Relaxed structures from a DFT study of Al on W's site in WO3 (P21/c)

They can include metastable forms and reference structures, such as a clean host or a free molecule. Learned potentials proposed many of the starting structures, and made any amorphous part.

A periodic cell (AlO48W15, charge -3), relaxed in r2SCAN:
64
Lattice="0 -10.3897 0 10.5708 0 0.0118 5.0934 -5.1948 7.7434" pbc="T T T"
O 4.035 -6.799 0.025
O 9.198 -6.804 0.026
O 6.575 -3.64 0.019
O 3.925 -1.633 0.022
O 9.305 -1.629 0.032
O 7.734 -10.534 1.648
O 2.441 -5.364 1.631
W 1.269 -3.963 1.649
O 2.446 -10.566 1.725
O 5.059 -10.199 1.661
O 10.37 -10.248 1.74
W 6.548 -9.163 1.651
Al 1.278 -9.126 1.683
O 10.35 -5.027 1.666
O 7.745 -5.339 1.798
O 5.053 -5.029 1.802
W 6.548 -3.905 1.785
O 2.737 -7.966 2.072
O 10.695 -7.652 2.075
O 5.385 -2.382 2.142
W 3.8 -11.682 2.187
W 9.316 -11.657 2.192
O 8.025 -7.973 2.21
O 5.436 -7.626 2.216
W 3.899 -6.61 2.19
W 9.249 -6.601 2.195
O 2.749 -2.813 2.223
O 8.049 -2.699 2.165
O 10.737 -2.458 2.229
O 6.513 -9.466 3.836
O 11.811 -9.345 3.839
O 11.797 -4.289 3.848
O 3.869 -11.319 3.926
O 9.181 -11.324 3.934
O 3.784 -6.232 3.92
O 9.272 -6.221 3.928
O 6.523 -4.117 3.932
O 10.175 -13.245 5.546
O 12.838 -12.771 5.521
W 6.462 -9.005 5.533
O 4.889 -8.058 5.538
O 7.568 -7.58 5.509
W 11.743 -3.818 5.543
O 4.835 -13.203 5.563
O 7.582 -12.707 5.602
W 11.733 -9.021 5.553
O 10.16 -8.065 5.606
O 12.833 -7.574 5.639
W 6.44 -14.147 5.738
W 9.127 -11.611 6.048
O 10.678 -10.639 6.018
O 13.256 -10.19 6.039
O 5.357 -5.462 5.978
O 8.017 -5.016 5.994
W 14.428 -11.608 6.055
O 5.38 -10.613 6.08
O 7.993 -10.162 6.074
W 9.15 -6.414 6.057
W 14.412 -6.424 6.059
O 10.682 -5.432 6.099
O 13.268 -4.984 6.076
O 6.399 -14.052 7.596
O 11.684 -13.921 7.681
O 6.401 -8.728 7.677

A periodic cell (AlO48W15, charge -1), relaxed in r2SCAN:
64
Lattice="0 -10.3897 0 10.5708 0 0.0118 5.0934 -5.1948 7.7434" pbc="T T T"
O 3.918 -1.632 0.03
O 9.214 -6.794 0.084
O 1.884 -8.233 0.604
O 7.711 -10.585 1.64
O 10.342 -10.206 1.632
W 6.521 -9.201 1.646
O 2.39 -5.408 1.614
W 1.24 -4.006 1.641
W 6.635 -3.802 1.644
O 5.036 -10.254 1.699
O 7.643 -5.346 1.707
O 5.013 -5.018 1.689
O 10.289 -5.034 1.729
O 2.715 -7.973 1.824
O 2.402 -10.616 1.858
Al 11.769 -9.181 2.017
W 9.343 -11.613 2.149
W 4.007 -6.469 2.108
O 8.055 -2.742 2.114
O 5.384 -2.455 2.102
W 3.77 -11.718 2.217
O 7.964 -7.98 2.189
O 5.389 -7.665 2.188
W 9.182 -6.597 2.245
O 2.733 -2.861 2.183
O 10.713 -2.437 2.196
O 10.599 -7.667 2.334
O 6.507 -9.474 3.831
O 11.808 -9.399 3.849
O 11.798 -4.28 3.838
O 6.465 -4.223 3.794
O 9.195 -11.305 3.881
O 3.815 -6.244 3.858
O 3.912 -11.467 3.97
O 9.058 -6.131 3.96
O 10.213 -13.209 5.503
O 7.623 -12.809 5.51
W 6.442 -9.038 5.528
O 4.899 -8.033 5.507
W 6.51 -3.833 5.478
W 11.743 -3.837 5.534
O 12.905 -12.833 5.565
W 11.74 -8.982 5.56
O 10.178 -8.007 5.556
O 7.565 -7.61 5.553
O 12.875 -7.592 5.561
O 4.987 -13.26 5.79
W 9.162 -11.603 6.019
O 10.668 -10.6 6.017
O 7.966 -10.221 6.038
O 13.253 -10.218 6.049
W 14.445 -6.423 6.045
O 13.24 -5.046 6.046
W 14.41 -11.622 6.11
O 5.357 -10.617 6.07
W 9.103 -6.429 6.07
O 5.374 -5.399 6.054
O 10.601 -5.405 6.059
O 7.906 -4.996 6.138
O 11.683 -8.742 7.636
O 11.647 -13.983 7.674
O 9.159 -11.992 7.726
O 6.351 -8.782 7.671
O 14.385 -6.843 7.746

A periodic cell (AlO48W15, charge +1), relaxed in r2SCAN:
64
Lattice="0 -10.3897 0 10.5708 0 0.0118 5.0934 -5.1948 7.7434" pbc="T T T"
O 9.322 -6.856 0.05
O 3.86 -6.843 0.014
O 3.981 -1.594 0.038
O 9.248 -1.582 0.026
O 1.263 -0.577 0.833
O 2.393 -10.363 1.547
O 10.723 -10.28 1.494
O 7.902 -10.326 1.636
W 6.497 -9.027 1.629
O 2.52 -5.202 1.647
O 7.839 -5.236 1.571
O 5.114 -5.041 1.576
W 6.56 -3.99 1.62
W 1.204 -3.862 1.62
O 5.1 -10.226 1.652
O 10.417 -5.075 1.656
O 5.344 -7.599 2.126
O 2.659 -2.61 2.147
W 3.962 -11.738 2.198
W 9.13 -11.681 2.186
O 7.927 -7.803 2.181
W 9.265 -6.57 2.217
W 3.81 -6.507 2.185
O 10.604 -2.446 2.174
Al 11.859 -9.02 2.326
O 2.65 -7.861 2.261
O 10.628 -7.727 2.261
O 7.935 -2.617 2.252
O 5.362 -2.464 2.255
O 6.548 -4.359 3.706
O 6.492 -9.378 3.788
O 11.794 -4.184 3.802
O 3.86 -11.284 3.897
O 9.204 -11.208 3.873
O 3.884 -6.062 3.884
O 9.163 -6.096 3.909
O 11.779 -9.552 3.982
W 6.585 -3.911 5.383
O 10.218 -13.091 5.482
O 7.617 -12.82 5.456
O 12.939 -12.791 5.533
W 6.422 -8.943 5.486
O 4.915 -7.918 5.494
O 7.615 -7.573 5.526
O 12.921 -7.607 5.513
W 11.707 -3.745 5.496
O 5.029 -13.189 5.623
O 10.248 -7.953 5.602
W 11.88 -9.063 5.692
O 5.305 -10.522 6.033
O 7.874 -10.205 6.029
O 10.568 -5.296 6.044
W 14.511 -11.709 6.082
W 9.094 -11.548 6.079
W 9.208 -6.497 6.056
W 14.4 -6.335 6.068
O 5.309 -5.284 6.053
O 7.882 -5 6.077
O 13.165 -5.012 6.054
O 10.568 -10.519 6.194
O 13.225 -10.24 6.156
O 11.643 -13.869 7.659
O 6.351 -8.697 7.652
O 11.701 -8.606 7.69

A periodic cell (AlO48W15, charge +3), relaxed in r2SCAN:
64
Lattice="0 -10.3897 0 10.5708 0 0.0118 5.0934 -5.1948 7.7434" pbc="T T T"
O 3.866 -6.848 0.009
O 4.024 -1.602 0.049
O 9.242 -1.577 0.034
O 9.36 -6.865 0.056
O 1.192 -10.973 1.01
O 2.306 -10.365 1.517
O 10.72 -10.169 1.455
O 7.793 -5.296 1.542
O 5.071 -5.005 1.534
O 7.841 -10.402 1.632
O 5.059 -10.196 1.649
W 6.477 -9.003 1.627
W 6.55 -4.019 1.609
W 1.207 -3.86 1.613
O 2.484 -5.231 1.655
O 10.367 -5.008 1.671
O 5.386 -7.549 2.114
O 2.717 -2.623 2.114
O 10.667 -2.353 2.123
W 4.049 -11.779 2.198
W 9.051 -11.712 2.182
O 7.975 -7.861 2.174
W 3.825 -6.479 2.188
W 9.236 -6.545 2.229
O 2.722 -7.888 2.253
O 10.66 -7.632 2.282
O 7.999 -2.736 2.302
O 5.465 -2.451 2.304
Al 11.861 -8.891 2.382
O 6.518 -4.437 3.697
O 6.47 -9.368 3.777
O 11.775 -4.155 3.783
O 3.865 -11.302 3.878
O 9.181 -11.216 3.854
O 9.114 -6.084 3.918
O 3.886 -6.044 3.885
O 11.768 -9.576 3.97
O 7.7 -12.909 5.42
W 6.584 -3.945 5.354
O 10.288 -13.008 5.483
O 13.018 -12.865 5.536
W 6.425 -8.965 5.479
O 4.984 -7.828 5.497
O 12.995 -7.68 5.507
O 7.688 -7.643 5.534
W 11.713 -3.761 5.483
O 5.118 -13.122 5.608
O 10.326 -7.88 5.586
W 11.88 -9.088 5.686
O 5.231 -10.447 6.026
O 7.783 -10.29 6.012
O 10.498 -5.221 6.026
O 13.086 -5.084 6.037
W 14.51 -11.725 6.094
W 9.082 -11.569 6.077
W 9.203 -6.505 6.063
W 14.394 -6.347 6.074
O 5.245 -5.194 6.11
O 7.809 -5.072 6.125
O 10.487 -10.433 6.187
O 13.153 -10.323 6.159
O 6.368 -8.699 7.646
O 11.653 -13.87 7.66
O 11.731 -8.607 7.69

A periodic cell (AlO48W15, charge -2, atomic moments summing to 1 μB), relaxed in r2SCAN:
64
Lattice="0 -10.3897 0 10.5708 0 0.0118 5.0934 -5.1948 7.7434" pbc="T T T"
O 9.301 -1.656 0.019
O 3.93 -1.635 0.047
O 9.213 -6.796 0.102
O 1.872 -8.213 0.607
O 7.707 -10.584 1.628
O 10.337 -10.185 1.629
O 2.385 -5.408 1.595
W 1.244 -3.995 1.645
O 5.03 -10.241 1.699
W 6.525 -9.191 1.651
O 7.64 -5.341 1.703
O 5.01 -5.005 1.68
O 10.283 -5.019 1.732
W 6.637 -3.788 1.658
O 2.39 -10.61 1.841
O 2.711 -7.975 1.832
Al 11.767 -9.162 2.02
W 9.345 -11.6 2.143
W 4.005 -6.456 2.097
O 8.061 -2.735 2.133
O 5.387 -2.444 2.122
W 3.768 -11.7 2.207
O 7.964 -7.974 2.187
O 5.387 -7.654 2.19
W 9.18 -6.579 2.245
O 2.737 -2.857 2.17
O 10.721 -2.42 2.203
O 10.597 -7.651 2.345
O 6.513 -9.485 3.812
O 11.815 -9.4 3.84
O 3.798 -6.232 3.84
O 11.807 -4.29 3.82
O 6.462 -4.244 3.789
O 9.187 -11.285 3.871
O 3.888 -11.456 3.958
O 9.042 -6.119 3.954
O 10.277 -13.151 5.49
O 7.653 -12.834 5.509
W 6.44 -9.117 5.528
O 4.958 -7.979 5.497
W 6.506 -3.897 5.485
W 11.736 -3.924 5.535
O 12.935 -12.851 5.585
W 11.751 -9.052 5.569
O 10.237 -7.96 5.57
O 7.595 -7.627 5.566
O 12.91 -7.61 5.573
O 5.041 -13.207 5.814
W 9.137 -11.667 6.01
O 5.311 -10.579 6.039
O 10.626 -10.555 6.015
O 7.95 -10.231 6.035
W 14.419 -6.484 6.044
O 5.35 -5.374 6.039
O 10.574 -5.369 6.03
O 13.242 -5.044 6.045
W 14.368 -11.695 6.112
O 13.237 -10.224 6.065
W 9.068 -6.501 6.068
O 7.903 -4.999 6.152
O 11.645 -13.975 7.682
O 9.161 -12.005 7.729
O 6.346 -8.774 7.677
O 11.692 -8.719 7.657

A periodic cell (AlO48W15, atomic moments summing to 0.9 μB), relaxed in r2SCAN:
64
Lattice="0 -10.3897 0 10.5708 0 0.0118 5.0934 -5.1948 7.7434" pbc="T T T"
O 9.17 -1.663 0.045
O 1.199 -8.955 0.132
O 3.879 -6.892 0.061
O 9.205 -6.778 0.087
O 3.898 -1.601 0.064
O 10.871 -9.751 0.779
O 4.997 -5.053 1.529
W 6.446 -3.993 1.619
O 8.055 -10.41 1.694
O 5.264 -10.297 1.687
W 6.606 -9.089 1.691
O 2.423 -5.327 1.714
O 10.328 -4.936 1.701
W 1.28 -3.902 1.662
O 7.709 -5.319 1.757
O 2.585 -10.447 1.887
O 10.759 -2.219 2.048
Al 1.416 -9.017 2.118
O 5.434 -7.629 2.143
O 5.44 -2.464 2.101
W 9.089 -11.869 2.242
W 3.866 -11.675 2.231
O 10.715 -7.607 2.218
W 3.901 -6.56 2.216
W 9.281 -6.536 2.248
O 2.744 -2.748 2.246
O 2.757 -7.905 2.342
O 8.031 -7.889 2.274
O 8.015 -2.844 2.344
O 6.527 -9.461 3.836
O 11.62 -9.499 3.837
O 6.366 -4.272 3.811
O 11.709 -4.187 3.828
O 9.189 -11.409 3.944
O 3.962 -6.108 3.911
O 3.994 -11.416 3.968
O 9.226 -6.12 3.967
O 12.878 -12.821 5.538
W 6.463 -9.016 5.536
O 12.867 -7.657 5.46
O 7.588 -7.609 5.522
W 6.414 -3.883 5.505
W 11.734 -3.817 5.545
O 10.175 -13.232 5.624
O 7.539 -12.859 5.574
W 11.713 -9.042 5.561
O 4.89 -8.049 5.555
O 10.177 -8.02 5.629
O 4.88 -13.261 5.693
O 13.194 -10.26 5.998
O 13.197 -5.077 6.006
W 9.099 -11.652 6.107
W 14.427 -11.629 6.111
O 5.332 -10.593 6.115
O 10.58 -10.614 6.137
O 7.912 -10.259 6.053
W 14.392 -6.462 6.078
W 9.126 -6.419 6.099
O 5.322 -5.458 6.062
O 10.609 -5.387 6.137
O 7.894 -5.037 6.056
O 11.777 -13.951 7.716
O 11.751 -8.761 7.657
O 6.451 -8.747 7.686

A periodic cell (AlO48W15, charge +2, atomic moments summing to 0.9 μB), relaxed in r2SCAN:
64
Lattice="0 -10.3897 0 10.5708 0 0.0118 5.0934 -5.1948 7.7434" pbc="T T T"
O 3.835 -6.822 0.013
O 9.224 -1.566 0.046
O 9.349 -6.849 0.052
O 4.012 -1.58 0.06
O 1.229 -10.921 0.989
O 10.752 -10.149 1.434
O 2.331 -10.327 1.518
O 7.76 -5.333 1.54
O 5.048 -4.986 1.548
W 6.492 -9.021 1.64
W 6.549 -4.03 1.624
W 1.195 -3.865 1.631
O 7.837 -10.417 1.653
O 5.062 -10.193 1.658
O 2.459 -5.245 1.691
O 10.338 -4.991 1.679
O 5.4 -7.54 2.093
O 2.721 -2.625 2.106
O 10.666 -2.347 2.123
W 4.053 -11.788 2.191
W 9.06 -11.75 2.185
O 7.996 -7.879 2.178
W 3.835 -6.483 2.186
W 9.238 -6.547 2.219
O 2.741 -7.897 2.267
O 10.681 -7.614 2.258
O 8 -2.761 2.311
O 5.471 -2.449 2.311
Al 11.871 -8.87 2.408
O 6.53 -4.43 3.704
O 6.47 -9.342 3.783
O 11.775 -4.132 3.791
O 3.865 -11.306 3.874
O 9.195 -11.24 3.856
O 3.913 -6.062 3.887
O 9.121 -6.095 3.912
O 11.757 -9.57 3.981
O 7.618 -12.839 5.421
W 6.598 -3.932 5.369
O 10.219 -13.084 5.516
O 12.943 -12.787 5.545
W 6.423 -8.938 5.492
O 4.909 -7.911 5.527
O 7.612 -7.568 5.543
O 12.917 -7.615 5.513
W 11.71 -3.738 5.498
O 5.035 -13.207 5.625
O 10.247 -7.948 5.616
W 11.899 -9.082 5.703
O 5.303 -10.525 6.018
O 7.861 -10.211 5.999
O 10.567 -5.293 6.024
O 13.163 -5.016 6.027
W 14.537 -11.734 6.08
W 9.087 -11.547 6.074
O 13.226 -10.244 6.145
W 9.226 -6.508 6.062
W 14.402 -6.334 6.078
O 5.311 -5.281 6.106
O 7.874 -5.002 6.116
O 10.554 -10.506 6.199
O 11.665 -13.892 7.669
O 6.364 -8.719 7.659
O 11.724 -8.612 7.707

A periodic cell (AlO120W39, charge -3), relaxed in r2SCAN:
160
Lattice="5.0934 -10.3897 7.7434 -10.3788 -5.1948 -7.7494 5.4774 -10.3897 -7.7316" pbc="T T T"
Al -3.617 -14.269 -13.794
O -1.058 -16.567 -11.551
O -3.677 -14.538 -11.61
O -6.264 -11.427 -11.556
O -0.004 -18.402 -9.902
O -2.612 -17.973 -9.911
W -3.751 -14.201 -9.908
W 1.528 -14.188 -9.922
O -0.018 -13.217 -9.892
O -5.301 -13.227 -9.85
O -2.624 -12.774 -9.825
O -7.491 -10.187 -9.451
W -1.066 -21.977 -9.408
O -2.222 -20.56 -9.424
W -1.071 -16.789 -9.405
O -4.809 -15.817 -9.416
O 0.467 -15.811 -9.43
O -2.214 -15.378 -9.402
W -6.343 -11.604 -9.403
W -1.077 -11.596 -9.394
O -4.808 -10.62 -9.424
O -2.206 -10.176 -9.434
O 1.486 -19.166 -7.772
O 1.504 -13.967 -7.786
O -3.788 -8.764 -7.796
O -1.139 -22.381 -7.697
O -1.122 -17.19 -7.693
O -6.418 -11.989 -7.687
O -1.133 -11.972 -7.678
O 4.176 -11.983 -7.68
O -6.425 -6.789 -7.694
O -3.796 -14.019 -7.637
W 1.43 -19.581 -6.06
W 1.45 -9.181 -6.064
W -3.925 -9.025 -6.055
O 2.583 -20.981 -6.04
O -0.098 -20.574 -6.034
O 2.58 -15.767 -6.006
O -0.08 -15.383 -5.991
O 5.191 -15.376 -6.029
W 1.544 -14.191 -6.036
O 2.608 -10.587 -6.032
O -2.667 -10.539 -5.986
O -5.348 -10.18 -6.042
O -0.058 -10.172 -6.041
O 5.259 -10.161 -5.98
O -7.993 -5.374 -5.996
O -5.352 -4.998 -6.032
O -2.704 -15.813 -5.949
W -3.854 -14.407 -5.903
O 2.951 -23.589 -5.624
O 0.375 -23.2 -5.628
O -2.315 -18.367 -5.605
O 2.969 -13.151 -5.616
O 0.322 -12.766 -5.599
W 4.274 -11.581 -5.556
O -7.604 -8.017 -5.557
O 2.979 -8.005 -5.552
O -2.303 -7.941 -5.578
O -4.941 -7.57 -5.615
W -6.65 -6.461 -5.564
W -1.105 -22.225 -5.536
O 2.95 -18.388 -5.542
O 0.365 -17.998 -5.549
W -1.078 -16.869 -5.532
W 4.058 -16.947 -5.524
O -2.323 -13.172 -5.499
O -4.943 -12.756 -5.501
O 5.645 -12.793 -5.54
W -6.453 -11.77 -5.524
W -1.271 -11.708 -5.525
O 0.384 -7.578 -5.549
W -1.117 -6.533 -5.525
O 1.404 -19.811 -3.9
O 1.409 -14.567 -3.896
O 6.685 -14.606 -3.897
O -3.872 -9.379 -3.899
O 1.412 -9.397 -3.903
O -3.887 -4.2 -3.905
O 4.021 -21.82 -3.81
O -1.179 -16.595 -3.795
O 4.047 -16.573 -3.802
O -3.878 -14.549 -3.823
O 4.081 -11.364 -3.81
O -6.545 -11.325 -3.816
O -1.204 -11.332 -3.798
O -1.205 -6.173 -3.799
W 1.342 -19.388 -2.189
W 6.631 -19.386 -2.181
O -0.195 -18.422 -2.168
O -2.802 -17.967 -2.154
O 2.484 -17.973 -2.166
O 7.754 -17.963 -2.153
W 1.34 -14.186 -2.183
W 6.63 -14.196 -2.184
O -5.519 -13.167 -2.193
O -0.193 -13.202 -2.155
O 5.088 -13.212 -2.153
O 2.488 -12.777 -2.154
O -2.784 -12.712 -2.17
W -3.939 -8.985 -2.19
W 1.342 -8.996 -2.19
O -0.197 -8.01 -2.172
O -2.804 -7.568 -2.163
O 2.486 -7.585 -2.16
W 1.351 -3.797 -2.186
O -0.205 -2.838 -2.166
O -2.817 -2.392 -2.161
O 5.082 -18.412 -2.145
W -3.95 -14.115 -1.994
O 5.56 -21.005 -1.693
O 8.16 -20.572 -1.68
W -1.255 -16.773 -1.668
W 4.026 -16.789 -1.658
O -5.022 -15.831 -1.742
O 0.307 -15.818 -1.689
O 5.566 -15.814 -1.695
O -2.353 -15.369 -1.726
O 2.891 -15.372 -1.686
W -1.264 -11.576 -1.67
W 4.026 -11.594 -1.66
O -5.008 -10.598 -1.687
O 0.297 -10.606 -1.695
O 2.889 -10.178 -1.694
O -2.388 -10.147 -1.67
W -1.257 -6.391 -1.665
O 0.286 -5.419 -1.679
O -2.399 -4.98 -1.702
O -3.977 -14.025 -0.144
O 6.605 -19.164 -0.035
O 1.299 -13.979 -0.041
O 6.593 -13.983 -0.043
O -1.306 -11.975 0.045
O 1.288 -8.777 -0.045
O -1.341 -6.795 0.044
O 1.293 -3.577 -0.04
O 3.981 -17.173 0.057
O 3.956 -11.982 0.056
O 2.425 -15.759 1.711
O 7.695 -15.799 1.709
W 1.246 -14.38 1.675
W 6.64 -14.344 1.686
O 2.377 -10.567 1.713
O -0.297 -10.176 1.72
W 1.209 -9.173 1.676
O 2.393 -5.388 1.68
W 1.24 -3.991 1.674
O 5.037 -15.359 1.755
O 4.963 -10.173 1.793
O 2.75 -13.176 2.173
O 0.166 -12.78 2.175
O 5.428 -12.772 2.186
W -1.4 -11.835 2.2
W 3.918 -11.779 2.225
O 2.758 -7.964 2.189
O 0.131 -7.569 2.16
O 6.522 -14.58 3.848
O 1.204 -9.386 3.836
O 3.82 -11.41 3.945
W 3.843 -11.592 6.072

A periodic cell (AlO120W39, charge -1), relaxed in r2SCAN:
160
Lattice="5.0934 -10.3897 7.7434 -10.3788 -5.1948 -7.7494 5.4774 -10.3897 -7.7316" pbc="T T T"
Al -3.709 -14.336 -13.431
O -3.633 -14.609 -11.622
O -1.038 -16.54 -11.542
O -6.394 -11.333 -11.535
O 0.012 -18.382 -9.932
O -2.575 -17.981 -9.908
W -3.76 -14.184 -9.915
W 1.549 -14.181 -9.937
O -5.277 -13.191 -9.95
O 0.013 -13.199 -9.923
O -2.603 -12.79 -9.872
O -4.813 -10.588 -9.459
O -2.209 -10.182 -9.468
W -1.048 -21.984 -9.365
O -2.201 -20.591 -9.404
W -1.055 -16.769 -9.401
O -4.813 -15.793 -9.417
O 0.482 -15.783 -9.428
O -2.214 -15.379 -9.39
W -6.355 -11.567 -9.413
W -1.07 -11.595 -9.43
O -7.5 -10.164 -9.39
O 1.445 -19.145 -7.781
O -3.821 -13.94 -7.813
O 1.52 -13.919 -7.795
O -3.779 -8.757 -7.803
O -1.071 -22.368 -7.65
O -1.085 -17.185 -7.691
O -6.359 -11.983 -7.704
O -1.12 -11.961 -7.715
O 4.181 -12.005 -7.692
O -6.435 -6.782 -7.691
O 2.603 -20.933 -6.085
W 1.428 -19.569 -6.072
O -2.706 -15.782 -6.095
W -3.857 -14.386 -6.114
W 1.563 -14.163 -6.052
O 2.604 -10.581 -6.056
O 5.224 -10.145 -6.069
W 1.447 -9.192 -6.071
O -5.361 -5.004 -6.051
O -0.091 -20.584 -6.001
O 2.593 -15.73 -6.032
O 5.211 -15.366 -6.014
O -0.062 -15.35 -6.008
O -2.688 -10.571 -6.018
O -5.324 -10.183 -5.986
O -0.074 -10.181 -5.999
W -3.788 -8.92 -6.047
O 2.931 -23.534 -5.883
O -8.035 -5.404 -5.932
O -2.313 -18.325 -5.606
O 2.919 -18.347 -5.565
O -2.353 -13.203 -5.581
O 2.981 -13.115 -5.598
O 0.306 -12.778 -5.605
W -1.291 -11.714 -5.555
W 4.281 -11.589 -5.553
O 2.933 -7.969 -5.585
O -2.281 -7.95 -5.628
O -4.945 -7.586 -5.624
O 0.361 -7.57 -5.551
W -1.133 -22.2 -5.49
O 0.335 -17.973 -5.516
W 4.062 -16.931 -5.529
W -1.049 -16.805 -5.544
O -4.936 -12.807 -5.544
O 5.661 -12.775 -5.532
W -6.331 -11.642 -5.542
O -7.591 -8.021 -5.547
W -6.657 -6.448 -5.545
W -1.042 -6.429 -5.546
O 0.303 -23.219 -5.372
O -3.894 -14.653 -3.954
O 3.966 -21.879 -3.865
O 1.415 -19.777 -3.909
O 1.424 -14.568 -3.907
O 6.719 -14.606 -3.89
O -3.84 -9.359 -3.917
O 1.445 -9.373 -3.916
O -3.869 -4.212 -3.912
O 4.04 -16.553 -3.809
O -1.244 -16.505 -3.815
O -6.484 -11.399 -3.805
O -1.273 -11.389 -3.822
O 4.111 -11.306 -3.821
O -1.217 -6.155 -3.817
W -3.9 -14.238 -2.271
W 1.353 -19.377 -2.199
W 6.637 -19.372 -2.188
O -0.183 -18.37 -2.177
O 5.115 -18.375 -2.184
O -2.78 -17.966 -2.163
O 2.507 -17.975 -2.161
W 1.351 -14.177 -2.199
W 6.642 -14.178 -2.186
O -0.179 -13.195 -2.185
O 5.115 -13.185 -2.189
O -2.775 -12.82 -2.161
O 2.508 -12.775 -2.176
W -3.942 -8.981 -2.205
W 1.351 -8.981 -2.205
O -0.178 -7.992 -2.19
W 1.351 -3.791 -2.193
O -0.166 -2.781 -2.186
O -2.766 -2.388 -2.186
O 7.821 -17.991 -2.114
O -5.4 -13.221 -2.061
O -2.78 -7.582 -2.148
O 2.501 -7.577 -2.139
O 5.556 -20.994 -1.769
O 0.283 -10.596 -1.77
O 8.16 -20.582 -1.659
W -1.256 -16.791 -1.655
W 4.034 -16.77 -1.664
O 0.261 -15.782 -1.69
O 5.565 -15.783 -1.694
O 2.872 -15.378 -1.675
W -1.251 -11.577 -1.699
W 4.025 -11.586 -1.661
O -4.997 -10.596 -1.715
O -2.411 -10.188 -1.684
O 2.881 -10.18 -1.682
W -1.257 -6.388 -1.666
O 0.282 -5.393 -1.704
O -2.4 -4.981 -1.689
O -4.993 -15.75 -1.617
O -2.436 -15.368 -1.641
O 1.283 -8.775 -0.055
O 6.552 -19.188 -0.048
O 4.006 -17.165 0.048
O 1.303 -13.96 -0.041
O 6.603 -13.933 -0.049
O 3.96 -12.002 0.045
O -1.217 -11.927 0.022
O -1.312 -6.781 0.043
O 1.301 -3.571 -0.032
O -3.334 -13.443 0.649
O 2.415 -15.772 1.689
O 7.678 -15.761 1.675
W 1.241 -14.385 1.668
W 6.699 -14.266 1.681
O 2.389 -10.566 1.693
O 4.99 -10.175 1.672
W 1.368 -9.052 1.681
O 2.416 -5.401 1.691
W 1.267 -3.992 1.678
O 5.028 -15.32 1.754
O -0.27 -10.152 1.776
W -1.264 -11.66 2.129
O 2.773 -7.947 2.107
O 2.757 -13.169 2.203
O 0.163 -12.8 2.186
O 5.426 -12.759 2.193
W 3.91 -11.774 2.223
O 0.113 -7.578 2.16
O 6.537 -14.571 3.842
O 1.264 -9.348 3.829
O 3.886 -11.332 3.935
W 3.844 -11.579 6.084
